Relaxed structures: HfC

Hydrostatic pressure was applied to HfC. The atoms and the lattice relaxed at each pressure.

HfC (Fm-3m), at 4 GPa, relaxed in PBEsol (VASP):
{"group": "Fm-3m", "cell": {"a": 4.582}, "sites": [["C", "4b", 0, 0, 0.5], ["Hf", "4a", 0, 0, 0]]}

HfC (Fm-3m), at 4 GPa, relaxed in PBE (Quantum ESPRESSO):
{"group": "Fm-3m", "cell": {"a": 4.629}, "sites": [["C", "4b", 0, 0, 0.5], ["Hf", "4a", 0, 0, 0]]}

HfC (Fm-3m), at 8 GPa, relaxed in PBEsol (VASP):
{"group": "Fm-3m", "cell": {"a": 4.56}, "sites": [["C", "4b", 0, 0, 0.5], ["Hf", "4a", 0, 0, 0]]}

HfC (Fm-3m), at 8 GPa, relaxed in PBE (Quantum ESPRESSO):
{"group": "Fm-3m", "cell": {"a": 4.605}, "sites": [["C", "4b", 0, 0, 0.5], ["Hf", "4a", 0, 0, 0]]}

HfC (Fm-3m), at 12 GPa, relaxed in PBEsol (VASP):
{"group": "Fm-3m", "cell": {"a": 4.539}, "sites": [["C", "4b", 0, 0, 0.5], ["Hf", "4a", 0, 0, 0]]}

HfC (Fm-3m), at 12 GPa, relaxed in PBE (Quantum ESPRESSO):
{"group": "Fm-3m", "cell": {"a": 4.583}, "sites": [["C", "4b", 0, 0, 0.5], ["Hf", "4a", 0, 0, 0]]}
